Relaxed structures: Y2TaNbO8

Hydrostatic pressure was applied to Y2TaNbO8. The atoms and the lattice relaxed at each pressure.

Y2TaNbO8 (C222), at 1.5 GPa, relaxed in PBE (VASP):
{"group": "C222", "cell": {"a": 5.674, "b": 11.054, "c": 5.673}, "sites": [["Nb", "2b", 0, 0.5, 0], ["O", "4g", 0, 0.3219, 0], ["O", "4h", 0, 0.179, 0.5], ["O", "8l", 0.2499, 0.0251, 0.75], ["Ta", "2d", 0, 0, 0.5], ["Y", "4k", 0.25, 0.25, 0.7502]]}

Y2TaNbO8 (C222), at 3 GPa, relaxed in PBE (VASP):
{"group": "C222", "cell": {"a": 5.662, "b": 10.998, "c": 5.661}, "sites": [["Nb", "2b", 0, 0.5, 0], ["O", "4g", 0, 0.3214, 0], ["O", "4h", 0, 0.1795, 0.5], ["O", "8l", 0.25, 0.0249, 0.75], ["Ta", "2d", 0, 0, 0.5], ["Y", "4k", 0.25, 0.25, 0.7502]]}

Y2TaNbO8 (C222), at 6 GPa, relaxed in PBE (VASP):
{"group": "C222", "cell": {"a": 5.64, "b": 10.889, "c": 5.64}, "sites": [["Nb", "2b", 0, 0.5, 0], ["O", "4g", 0, 0.3203, 0], ["O", "4h", 0, 0.1806, 0.5], ["O", "8l", 0.25, 0.0246, 0.7501], ["Ta", "2d", 0, 0, 0.5], ["Y", "4k", 0.25, 0.25, 0.7503]]}
